Crystal record: SrAgAu4 (Cmmm)

SrAgAu4 was built from EuAg5 (P6/mmm) by replacing Eu by Sr, then replacing 80% of the Ag by Au in an ordered pattern.

We optimised the atoms and lattice with plane-wave PBE in VASP, keeping the symmetry. For comparison we relaxed it with the machine-learned potential PET-OMAD-S.

Computing times, on virtual CPUs of a shared server
Method | k-points | One run
PBE (VASP) | 8×8×8 | 3.6 min on 1 CPU
PET-OMAD-S | n/a | under 1 s on 1 CPU
One run is the wall time to compute the 6-atom cell from scratch, at fixed geometry with those k-points, plus any analysis of its bands, orbitals and charges, which differs between methods.

The density of states is a broadened average over interpolated bands, and can be 20% or more from the value at the Fermi level itself.

The crystal is orthorhombic (Cmmm). Its primitive cell in extended XYZ format, in Å:
6
Lattice="-2.865 -4.9405 0 5.7111 0.011 0 0 0 4.6708" pbc="T T T"
Au 2.841 -1.646 0
Au 0.005 -3.284 0
Au -1.433 -2.47 2.335
Au 2.856 0.005 2.335
Ag 1.423 -2.465 2.335
Sr 0 0 0

Property | Method and value
Formation energy (eV/atom) | PBE gives −0.438, PET-OMAD-S gives −0.403
Volume per atom (Å³) | PBE gives 21.94, PET-OMAD-S gives 20.64
Bulk modulus (GPa) | PET-OMAD-S gives 100
Density of states within 0.4 eV of E_F (states/eV per atom) | PBE gives 0.36

It has no band gap in PBE, and the states at the Fermi level are mainly Au d and Au p.

At 0 K, PET-OMAD-S finds no imaginary vibration in a supercell of 48 atoms. Its PBE energy of mixing from SrAg5 and SrAu5 in the P6/mmm structure is −28 meV/atom.